Relaxed structures: YSc2Pd4Zn

In YSc2Pd4Zn, one Zn atom in 4 was replaced by Li, Ga or In. All runs used one cell of 32 atoms, in which the atoms and the lattice relaxed.

YSc2Pd4Zn (R-3m), relaxed in GAM (VASP):
{"group": "R-3m", "cell": {"a": 4.737, "c": 23.323}, "sites": [["Pd", "6c", 0, 0, 0.1256], ["Pd", "6c", 0, 0, 0.3806], ["Sc", "6c", 0, 0, 0.2426], ["Y", "3a", 0, 0, 0], ["Zn", "3b", 0, 0, 0.5]]}

YSc2Pd4Zn (R-3m), relaxed in r2SCAN+rVV10 (our DFT code):
{"group": "R-3m", "cell": {"a": 4.582, "c": 23.363}, "sites": [["Pd", "6c", 0, 0, 0.1255], ["Pd", "6c", 0, 0, 0.3894], ["Sc", "6c", 0, 0, 0.2403], ["Y", "3a", 0, 0, 0], ["Zn", "3b", 0, 0, 0.5]]}

YSc2Pd4Zn (R-3m), relaxed in HSE06 (our DFT code):
{"group": "R-3m", "cell": {"a": 4.642, "c": 23.324}, "sites": [["Pd", "6c", 0, 0, 0.1242], ["Pd", "6c", 0, 0, 0.3888], ["Sc", "6c", 0, 0, 0.2395], ["Y", "3a", 0, 0, 0], ["Zn", "3b", 0, 0, 0.5]]}

Li substituting for Zn in YSc2Pd4Zn (R-3m), 1 in 4, relaxed in r2SCAN (our DFT code):
{"group": "R-3m", "cell": {"a": 9.197, "c": 23.554}, "sites": [["Li", "3b", 0, 0, 0.5], ["Pd", "6c", 0, 0, 0.1247], ["Pd", "6c", 0, 0, 0.3895], ["Pd", "18h", 0.0003, 0.5001, 0.3898], ["Pd", "18h", 0.0018, 0.5009, 0.875], ["Sc", "6c", 0, 0, 0.2387], ["Sc", "18h", 0.0001, 0.5, 0.2398], ["Y", "3a", 0, 0, 0], ["Y", "9e", 0, 0.5, 0], ["Zn", "9d", 0, 0.5, 0.5]]}

Li substituting for Zn in YSc2Pd4Zn (R-3m), 1 in 4, relaxed in PBEsol (our DFT code):
{"group": "R-3m", "cell": {"a": 9.14, "c": 23.152}, "sites": [["Li", "3b", 0, 0, 0.5], ["Pd", "6c", 0, 0, 0.1249], ["Pd", "6c", 0, 0, 0.3871], ["Pd", "18h", 0, 0.5, 0.6124], ["Pd", "18h", 0.0019, 0.501, 0.8749], ["Sc", "6c", 0, 0, 0.2403], ["Sc", "18h", 0.0002, 0.5001, 0.241], ["Y", "3a", 0, 0, 0], ["Y", "9e", 0, 0.5, 0], ["Zn", "9d", 0, 0.5, 0.5]]}

Li substituting for Zn in YSc2Pd4Zn (R-3m), 1 in 4, relaxed in GAM (VASP):
{"group": "R-3m", "cell": {"a": 9.488, "c": 23.299}, "sites": [["Li", "3b", 0, 0, 0.5], ["Pd", "6c", 0, 0, 0.1257], ["Pd", "6c", 0, 0, 0.3804], ["Pd", "18h", 0.0002, 0.5001, 0.6195], ["Pd", "18h", 0.0019, 0.5009, 0.8743], ["Sc", "6c", 0, 0, 0.2427], ["Sc", "18h", 0.0017, 0.5008, 0.7569], ["Y", "3a", 0, 0, 0], ["Y", "9e", 0, 0.5, 0], ["Zn", "9d", 0, 0.5, 0.5]]}

Li substituting for Zn in YSc2Pd4Zn (R-3m), 1 in 4, relaxed in r2SCAN+rVV10 (our DFT code):
{"group": "R-3m", "cell": {"a": 9.174, "c": 23.307}, "sites": [["Li", "3a", 0, 0, 0], ["Pd", "6c", 0, 0, 0.112], ["Pd", "6c", 0, 0, 0.3751], ["Pd", "18h", 0.0001, 0.5001, 0.8886], ["Pd", "18h", 0.002, 0.501, 0.3748], ["Sc", "6c", 0, 0, 0.2605], ["Sc", "18h", 0.0002, 0.5001, 0.7405], ["Y", "3b", 0, 0, 0.5], ["Y", "9d", 0, 0.5, 0.5], ["Zn", "9e", 0, 0.5, 0]]}

Li substituting for Zn in YSc2Pd4Zn (R-3m), 1 in 4, relaxed in HSE06 (our DFT code):
{"group": "R-3m", "cell": {"a": 9.277, "c": 23.347}, "sites": [["Li", "3b", 0, 0, 0.5], ["Pd", "6c", 0, 0, 0.1238], ["Pd", "6c", 0, 0, 0.388], ["Pd", "18h", 0.0002, 0.5001, 0.6116], ["Pd", "18h", 0.0019, 0.501, 0.876], ["Sc", "6c", 0, 0, 0.2388], ["Sc", "18h", 0.0003, 0.5001, 0.2397], ["Y", "3a", 0, 0, 0], ["Y", "9e", 0, 0.5, 0], ["Zn", "9d", 0, 0.5, 0.5]]}

Ga substituting for Zn in YSc2Pd4Zn (R-3m), 1 in 4, relaxed in r2SCAN (our DFT code):
{"group": "R-3m", "cell": {"a": 9.182, "c": 23.704}, "sites": [["Ga", "3a", 0, 0, 0], ["Pd", "6c", 0, 0, 0.1078], ["Pd", "6c", 0, 0, 0.3741], ["Pd", "18h", 0.0004, 0.5002, 0.8912], ["Pd", "18h", 0.001, 0.5005, 0.6258], ["Sc", "6c", 0, 0, 0.2601], ["Sc", "18h", 0.0014, 0.5007, 0.2601], ["Y", "3b", 0, 0, 0.5], ["Y", "9d", 0, 0.5, 0.5], ["Zn", "9e", 0, 0.5, 0]]}

Ga substituting for Zn in YSc2Pd4Zn (R-3m), 1 in 4, relaxed in PBEsol (our DFT code):
{"group": "R-3m", "cell": {"a": 9.125, "c": 23.293}, "sites": [["Ga", "3b", 0, 0, 0.5], ["Pd", "6c", 0, 0, 0.1259], ["Pd", "6c", 0, 0, 0.3901], ["Pd", "18h", 0.0006, 0.5003, 0.389], ["Pd", "18h", 0.0013, 0.5006, 0.1259], ["Sc", "6c", 0, 0, 0.2409], ["Sc", "18h", 0.0016, 0.5008, 0.7588], ["Y", "3a", 0, 0, 0], ["Y", "9e", 0, 0.5, 0], ["Zn", "9d", 0, 0.5, 0.5]]}

Ga substituting for Zn in YSc2Pd4Zn (R-3m), 1 in 4, relaxed in GAM (VASP):
{"group": "R-3m", "cell": {"a": 9.469, "c": 23.318}, "sites": [["Ga", "3b", 0, 0, 0.5], ["Pd", "6c", 0, 0, 0.1258], ["Pd", "6c", 0, 0, 0.3817], ["Pd", "18h", 0.0002, 0.5001, 0.3807], ["Pd", "18h", 0.0026, 0.5013, 0.1258], ["Sc", "6c", 0, 0, 0.2426], ["Sc", "18h", 0.0005, 0.5002, 0.7574], ["Y", "3a", 0, 0, 0], ["Y", "9e", 0, 0.5, 0], ["Zn", "9d", 0, 0.5, 0.5]]}

Ga substituting for Zn in YSc2Pd4Zn (R-3m), 1 in 4, relaxed in r2SCAN+rVV10 (our DFT code):
{"group": "R-3m", "cell": {"a": 9.164, "c": 23.412}, "sites": [["Ga", "3a", 0, 0, 0], ["Pd", "6c", 0, 0, 0.1091], ["Pd", "6c", 0, 0, 0.374], ["Pd", "18h", 0.0003, 0.5002, 0.8898], ["Pd", "18h", 0.001, 0.5005, 0.6259], ["Sc", "6c", 0, 0, 0.2594], ["Sc", "18h", 0.0014, 0.5007, 0.2594], ["Y", "3b", 0, 0, 0.5], ["Y", "9d", 0, 0.5, 0.5], ["Zn", "9e", 0, 0.5, 0]]}

Ga substituting for Zn in YSc2Pd4Zn (R-3m), 1 in 4, relaxed in HSE06 (our DFT code):
{"group": "R-3m", "cell": {"a": 9.292, "c": 23.303}, "sites": [["Ga", "3a", 0, 0, 0], ["Pd", "6c", 0, 0, 0.109], ["Pd", "6c", 0, 0, 0.3752], ["Pd", "18h", 0.0001, 0.5001, 0.8892], ["Pd", "18h", 0.0014, 0.5007, 0.6246], ["Sc", "6c", 0, 0, 0.2601], ["Sc", "18h", 0.0015, 0.5007, 0.2603], ["Y", "3b", 0, 0, 0.5], ["Y", "9d", 0, 0.5, 0.5], ["Zn", "9e", 0, 0.5, 0]]}

In substituting for Zn in YSc2Pd4Zn (R-3m), 1 in 4, relaxed in r2SCAN (our DFT code):
{"group": "R-3m", "cell": {"a": 9.267, "c": 23.357}, "sites": [["In", "3b", 0, 0, 0.5], ["Pd", "6c", 0, 0, 0.1253], ["Pd", "6c", 0, 0, 0.3819], ["Pd", "18h", 0.0001, 0.5001, 0.6118], ["Pd", "18h", 0.0047, 0.5024, 0.8754], ["Sc", "6c", 0, 0, 0.2414], ["Sc", "18h", 0.0028, 0.5014, 0.7591], ["Y", "3a", 0, 0, 0], ["Y", "9e", 0, 0.5, 0], ["Zn", "9d", 0, 0.5, 0.5]]}

In substituting for Zn in YSc2Pd4Zn (R-3m), 1 in 4, relaxed in PBEsol (our DFT code):
{"group": "R-3m", "cell": {"a": 9.202, "c": 23.032}, "sites": [["In", "3b", 0, 0, 0.5], ["Pd", "6c", 0, 0, 0.1253], ["Pd", "6c", 0, 0, 0.3802], ["Pd", "18h", 0, 0.5, 0.6137], ["Pd", "18h", 0.0051, 0.5026, 0.8752], ["Sc", "6c", 0, 0, 0.2421], ["Sc", "18h", 0.0027, 0.5014, 0.7581], ["Y", "3a", 0, 0, 0], ["Y", "9e", 0, 0.5, 0], ["Zn", "9d", 0, 0.5, 0.5]]}

In substituting for Zn in YSc2Pd4Zn (R-3m), 1 in 4, relaxed in GAM (VASP):
{"group": "R-3m", "cell": {"a": 9.518, "c": 23.338}, "sites": [["In", "3b", 0, 0, 0.5], ["Pd", "6c", 0, 0, 0.1257], ["Pd", "6c", 0, 0, 0.3765], ["Pd", "18h", 0.0003, 0.5001, 0.3801], ["Pd", "18h", 0.0049, 0.5024, 0.8748], ["Sc", "6c", 0, 0, 0.243], ["Sc", "18h", 0.0022, 0.5011, 0.7569], ["Y", "3a", 0, 0, 0], ["Y", "9e", 0, 0.5, 0], ["Zn", "9d", 0, 0.5, 0.5]]}

In substituting for Zn in YSc2Pd4Zn (R-3m), 1 in 4, relaxed in r2SCAN+rVV10 (our DFT code):
{"group": "R-3m", "cell": {"a": 9.239, "c": 23.145}, "sites": [["In", "3a", 0, 0, 0], ["Pd", "6c", 0, 0, 0.119], ["Pd", "6c", 0, 0, 0.3746], ["Pd", "18h", 0.0001, 0.5, 0.1129], ["Pd", "18h", 0.0049, 0.5024, 0.3752], ["Sc", "6c", 0, 0, 0.2583], ["Sc", "18h", 0.0028, 0.5014, 0.2585], ["Y", "3b", 0, 0, 0.5], ["Y", "9d", 0, 0.5, 0.5], ["Zn", "9e", 0, 0.5, 0]]}

In substituting for Zn in YSc2Pd4Zn (R-3m), 1 in 4, relaxed in HSE06 (our DFT code):
{"group": "R-3m", "cell": {"a": 9.358, "c": 23.062}, "sites": [["In", "3b", 0, 0, 0.5], ["Pd", "6c", 0, 0, 0.1243], ["Pd", "6c", 0, 0, 0.3803], ["Pd", "18h", 0.0003, 0.5001, 0.614], ["Pd", "18h", 0.0038, 0.5019, 0.8761], ["Sc", "6c", 0, 0, 0.2413], ["Sc", "18h", 0.0031, 0.5016, 0.7591], ["Y", "3a", 0, 0, 0], ["Y", "9e", 0, 0.5, 0], ["Zn", "9d", 0, 0.5, 0.5]]}
